Relaxed structures: YCuSi

Films of YCuSi with (11-20) faces were cut to different thicknesses. Each has the bulk's composition, and bare surfaces. The in-plane lattice was held at the bulk's, and all atoms relaxed.

YCuSi (P63/mmc), relaxed in r2SCAN+D3(BJ)-ATM:
{"group": "P6_3/mmc", "cell": {"a": 4.086, "c": 7.625}, "sites": [["Cu", "2c", "1/3", "2/3", 0.25], ["Si", "2d", "1/3", "2/3", 0.75], ["Y", "2a", 0, 0, 0]]}

The (11-20) surface of YCuSi (P63/mmc), 4.1 Å film, relaxed in r2SCAN:
12
Lattice="7.6855 0 0 0 7.0947 0 0 0 15.0425" pbc="T T F"
Cu 5.764 1.002 6.487
Si 1.921 1.348 6.518
Si 5.764 5.746 6.518
Cu 1.921 6.092 6.487
Y 0 3.547 6.774
Y 3.843 3.547 6.774
Y 0 0 8.269
Y 3.843 0 8.269
Si 5.764 2.199 8.525
Si 1.921 4.896 8.525
Cu 1.921 2.545 8.555
Cu 5.764 4.55 8.555

The (11-20) surface of YCuSi (P63/mmc), 4.1 Å film, relaxed in PBEsol:
12
Lattice="7.4756 0 0 0 7.0776 0 0 0 15.0425" pbc="T T F"
Cu 5.607 1.027 6.487
Si 1.869 1.324 6.508
Si 5.607 5.753 6.508
Cu 1.869 6.051 6.487
Y 0 3.539 6.758
Y 3.738 3.539 6.758
Y 0 0 8.285
Y 3.738 0 8.285
Si 5.607 2.214 8.535
Si 1.869 4.863 8.535
Cu 1.869 2.512 8.555
Cu 5.607 4.565 8.555

The (11-20) surface of YCuSi (P63/mmc), 4.1 Å film, relaxed in r2SCAN+D3(BJ)-ATM:
12
Lattice="7.6254 0 0 0 7.0767 0 0 0 15.0425" pbc="T T F"
Cu 5.719 1.01 6.487
Si 1.906 1.338 6.51
Si 5.719 5.738 6.51
Cu 1.906 6.067 6.487
Y 0 3.538 6.766
Y 3.813 3.538 6.766
Y 0 0 8.276
Y 3.813 0 8.276
Si 5.719 2.2 8.532
Si 1.906 4.877 8.532
Cu 1.906 2.529 8.555
Cu 5.719 4.548 8.555

The (11-20) surface of YCuSi (P63/mmc), 6.1 Å film, relaxed in r2SCAN:
18
Lattice="7.6855 0 0 0 7.0947 0 0 0 17.085" pbc="T T F"
Si 1.921 1.33 6.425
Si 5.764 5.765 6.425
Cu 5.764 0.986 6.648
Y 0 3.547 6.596
Y 3.843 3.547 6.596
Cu 1.921 6.109 6.648
Y 0 0 8.542
Y 3.843 0 8.542
Cu 1.921 2.333 8.542
Si 5.764 2.425 8.542
Si 1.921 4.67 8.542
Cu 5.764 4.762 8.542
Cu 5.764 0.986 10.437
Cu 1.921 6.109 10.437
Y 0 3.547 10.489
Y 3.843 3.547 10.489
Si 1.921 1.33 10.66
Si 5.764 5.765 10.66

The (11-20) surface of YCuSi (P63/mmc), 6.1 Å film, relaxed in PBEsol:
18
Lattice="7.4756 0 0 0 7.0776 0 0 0 17.085" pbc="T T F"
Si 1.869 1.281 6.442
Si 5.607 5.797 6.442
Cu 5.607 1.04 6.619
Y 0 3.539 6.58
Y 3.738 3.539 6.58
Cu 1.869 6.037 6.619
Y 0 0 8.542
Y 3.738 0 8.542
Cu 1.869 2.326 8.542
Si 5.607 2.411 8.542
Si 1.869 4.666 8.542
Cu 5.607 4.751 8.542
Cu 5.607 1.04 10.466
Y 0 3.539 10.505
Y 3.738 3.539 10.505
Cu 1.869 6.037 10.466
Si 1.869 1.281 10.643
Si 5.607 5.797 10.643

The (11-20) surface of YCuSi (P63/mmc), 6.1 Å film, relaxed in r2SCAN+D3(BJ)-ATM:
18
Lattice="7.6254 0 0 0 7.0767 0 0 0 17.085" pbc="T T F"
Si 1.906 1.314 6.427
Si 5.719 5.763 6.427
Cu 5.719 1 6.641
Y 0 3.538 6.588
Y 3.813 3.538 6.588
Cu 1.906 6.076 6.641
Y 0 0 8.542
Y 3.813 0 8.542
Cu 1.906 2.323 8.542
Si 5.719 2.419 8.542
Si 1.906 4.658 8.542
Cu 5.719 4.753 8.542
Cu 5.719 1 10.444
Cu 1.906 6.076 10.444
Y 0 3.538 10.497
Y 3.813 3.538 10.497
Si 1.906 1.314 10.658
Si 5.719 5.763 10.658

The (11-20) surface of YCuSi (P63/mmc), 8.2 Å film, relaxed in r2SCAN:
24
Lattice="7.6855 0 0 0 7.0947 0 0 0 19.1274" pbc="T T F"
Si 1.921 1.35 6.501
Si 5.764 5.745 6.501
Cu 5.764 0.969 6.611
Y 0 3.547 6.641
Y 3.843 3.547 6.641
Cu 1.921 6.126 6.611
Y 0 0 8.498
Y 3.843 0 8.498
Si 5.764 2.379 8.499
Si 1.921 4.715 8.499
Cu 1.921 2.37 8.631
Cu 5.764 4.724 8.631
Cu 5.764 1.177 10.496
Cu 1.921 5.918 10.496
Si 1.921 1.168 10.629
Y 0 3.547 10.629
Y 3.843 3.547 10.629
Si 5.764 5.927 10.629
Y 0 0 12.487
Y 3.843 0 12.487
Cu 1.921 2.579 12.516
Cu 5.764 4.516 12.516
Si 5.764 2.198 12.627
Si 1.921 4.897 12.627

The (11-20) surface of YCuSi (P63/mmc), 8.2 Å film, relaxed in PBEsol:
24
Lattice="7.4756 0 0 0 7.0776 0 0 0 19.1274" pbc="T T F"
Si 1.869 1.329 6.494
Si 5.607 5.748 6.494
Cu 5.607 0.986 6.605
Y 0 3.539 6.633
Y 3.738 3.539 6.633
Cu 1.869 6.092 6.605
Y 0 0 8.504
Y 3.738 0 8.504
Si 5.607 2.376 8.505
Si 1.869 4.701 8.505
Cu 1.869 2.357 8.625
Cu 5.607 4.72 8.625
Cu 5.607 1.181 10.503
Cu 1.869 5.896 10.503
Si 1.869 1.163 10.623
Y 0 3.539 10.624
Y 3.738 3.539 10.624
Si 5.607 5.915 10.623
Y 0 0 12.494
Y 3.738 0 12.494
Cu 1.869 2.553 12.522
Cu 5.607 4.525 12.522
Si 5.607 2.21 12.634
Si 1.869 4.868 12.634

The (11-20) surface of YCuSi (P63/mmc), 8.2 Å film, relaxed in r2SCAN+D3(BJ)-ATM:
24
Lattice="7.6254 0 0 0 7.0767 0 0 0 19.1274" pbc="T T F"
Si 1.906 1.34 6.499
Si 5.719 5.737 6.499
Cu 5.719 0.975 6.611
Y 0 3.538 6.637
Y 3.813 3.538 6.637
Cu 1.906 6.101 6.611
Y 0 0 8.501
Y 3.813 0 8.501
Si 5.719 2.376 8.503
Si 1.906 4.701 8.503
Cu 1.906 2.361 8.63
Cu 5.719 4.715 8.63
Cu 5.719 1.177 10.498
Cu 1.906 5.9 10.498
Si 1.906 1.163 10.625
Y 0 3.538 10.627
Y 3.813 3.538 10.627
Si 5.719 5.914 10.625
Y 0 0 12.49
Y 3.813 0 12.49
Cu 1.906 2.563 12.516
Cu 5.719 4.514 12.516
Si 5.719 2.198 12.628
Si 1.906 4.878 12.628

The (11-20) surface of YCuSi (P63/mmc), 10.2 Å film, relaxed in r2SCAN:
30
Lattice="7.6855 0 0 0 7.0947 0 0 0 21.1699" pbc="T T F"
Si 1.921 1.338 6.455
Si 5.764 5.756 6.455
Cu 5.764 0.978 6.628
Y 0 3.547 6.625
Y 3.843 3.547 6.625
Cu 1.921 6.116 6.628
Y 0 0 8.501
Y 3.843 0 8.501
Si 5.764 2.395 8.535
Si 1.921 4.7 8.535
Cu 1.921 2.351 8.579
Cu 5.764 4.744 8.579
Si 1.921 1.178 10.585
Cu 5.764 1.169 10.585
Y 0 3.547 10.585
Y 3.843 3.547 10.585
Cu 1.921 5.925 10.585
Si 5.764 5.917 10.585
Cu 1.921 2.351 12.591
Si 5.764 2.395 12.635
Si 1.921 4.7 12.635
Cu 5.764 4.744 12.591
Y 0 0 12.669
Y 3.843 0 12.669
Cu 5.764 0.978 14.542
Y 0 3.547 14.545
Y 3.843 3.547 14.545
Cu 1.921 6.116 14.542
Si 1.921 1.338 14.715
Si 5.764 5.756 14.715

The (11-20) surface of YCuSi (P63/mmc), 10.2 Å film, relaxed in PBEsol:
30
Lattice="7.4756 0 0 0 7.0776 0 0 0 21.1699" pbc="T T F"
Si 1.869 1.311 6.456
Si 5.607 5.767 6.456
Cu 5.607 1.003 6.625
Y 0 3.539 6.619
Y 3.738 3.539 6.619
Cu 1.869 6.075 6.625
Y 0 0 8.512
Y 3.738 0 8.512
Si 5.607 2.388 8.543
Si 1.869 4.689 8.543
Cu 1.869 2.342 8.575
Cu 5.607 4.736 8.575
Si 1.869 1.173 10.585
Cu 5.607 1.172 10.585
Y 0 3.539 10.585
Y 3.738 3.539 10.585
Cu 1.869 5.906 10.585
Si 5.607 5.904 10.585
Cu 1.869 2.342 12.594
Si 5.607 2.388 12.627
Si 1.869 4.689 12.627
Cu 5.607 4.736 12.594
Y 0 0 12.658
Y 3.738 0 12.658
Cu 5.607 1.003 14.545
Cu 1.869 6.075 14.545
Y 0 3.539 14.55
Y 3.738 3.539 14.55
Si 1.869 1.311 14.714
Si 5.607 5.767 14.714

The (11-20) surface of YCuSi (P63/mmc), 10.2 Å film, relaxed in r2SCAN+D3(BJ)-ATM:
30
Lattice="7.6254 0 0 0 7.0767 0 0 0 21.1699" pbc="T T F"
Si 1.906 1.328 6.458
Si 5.719 5.748 6.458
Cu 5.719 0.985 6.631
Y 0 3.538 6.623
Y 3.813 3.538 6.623
Cu 1.906 6.092 6.631
Y 0 0 8.508
Y 3.813 0 8.508
Si 5.719 2.389 8.54
Si 1.906 4.688 8.54
Cu 1.906 2.343 8.581
Cu 5.719 4.734 8.581
Si 1.906 1.173 10.585
Cu 5.719 1.169 10.585
Y 0 3.538 10.585
Y 3.813 3.538 10.585
Cu 1.906 5.908 10.585
Si 5.719 5.903 10.585
Cu 1.906 2.343 12.589
Si 5.719 2.389 12.63
Si 1.906 4.688 12.63
Cu 5.719 4.734 12.589
Y 0 0 12.662
Y 3.813 0 12.662
Cu 5.719 0.985 14.539
Y 0 3.538 14.547
Y 3.813 3.538 14.547
Cu 1.906 6.092 14.539
Si 1.906 1.328 14.712
Si 5.719 5.748 14.712
